Computed properties of Rb2LiRhBr6 (P-3m1)

Rb2LiRhBr6 was derived from Rb2LiRhCl6 (P-3m1) by replacing Cl by Br.

PBEsol: plane-wave DFT (ABINIT), gave the structure
HSE06@PBE: hybrid DFT (GPAW), at the PBEsol geometry
PET-MAD-S 1.6: machine-learned potential, relaxed for itself
PBE: plane-wave DFT (GPAW), at the PBEsol geometry

Computing times, on virtual CPUs of a shared server
Method | k-points | One run
PBEsol (ABINIT) | 5×5×5 | not given
PBE (GPAW) | 5×5×5 | 3.1 min on 2 CPUs
HSE06@PBE (GPAW) | 3×3×3 | 2.6 min on 4 CPUs
PET-MAD-S 1.6 | n/a | under 1 s on 1 CPU
One run is the wall time to compute the 10-atom cell from scratch, at fixed geometry with those k-points, plus any analysis of its bands, orbitals and charges, which differs between methods.

The HSE06@PBE k-mesh misses a band edge, which was reached by a step of 0.22 eV along the PBEsol bands. The formation energy's elemental references include the Br2 molecule.

The crystal is trigonal (P-3m1). Its primitive cell in POSCAR format:
Rb2LiRhBr6
1.0
7.2844 0 0
-3.6422 6.3084 0
0 0 6.3983
Li Br Rb Rh
1 6 2 1
Direct
0 0 0
0.8403 0.1597 0.2733
0.1597 0.8403 0.7267
0.8403 0.6806 0.2733
0.1597 0.3194 0.7267
0.3194 0.1597 0.2733
0.6806 0.8403 0.7267
0.3333 0.6667 0.2912
0.6667 0.3333 0.7088
0 0 0.5

At 0 K, PET-MAD-S 1.6 finds no imaginary vibration in a supercell of 80 atoms.

Property | Method and value
Band gap (eV) | PBEsol gives 1.36, HSE06@PBE gives 2.92, PBE gives 1.43
Formation energy (eV/atom) | PBEsol gives −1.347, PET-MAD-S 1.6 gives −1.524
Volume per atom (Å³) | PBEsol gives 29.40, PET-MAD-S 1.6 gives 29.95
Bulk modulus (GPa) | PET-MAD-S 1.6 gives 13
Harmonic-mean electron mass (m_e) | PBE gives 1.028

In PBEsol the gap is indirect; the valence edge is mainly Rh d and Br p; the conduction edge is mainly Rh d and Br p.